Relaxed structures: B2NP

In B2NP, every B atom was replaced by Al or Ga. Each began in the structure of B2NP, and the atoms and the lattice relaxed within its symmetry.

B2NP (P3m1), relaxed in PBEsol (VASP) (doubtful: the result may have an error that comes from the set-up or the analysis):
{"group": "P3m1", "cell": {"a": 2.883, "c": 14.373}, "sites": [["B", "1a", 0, 0, 0.0114], ["B", "1a", 0, 0, 0.3468], ["B", "1a", 0, 0, 0.6344], ["B", "1c", "2/3", "1/3", 0.2011], ["B", "1c", "2/3", "1/3", 0.4911], ["B", "1c", "2/3", "1/3", 0.8244], ["N", "1a", 0, 0, 0.4551], ["N", "1c", "2/3", "1/3", 0.311], ["N", "1c", "2/3", "1/3", 0.5996], ["P", "1a", 0, 0, 0.145], ["P", "1a", 0, 0, 0.7716], ["P", "1c", "2/3", "1/3", 0.9586]]}
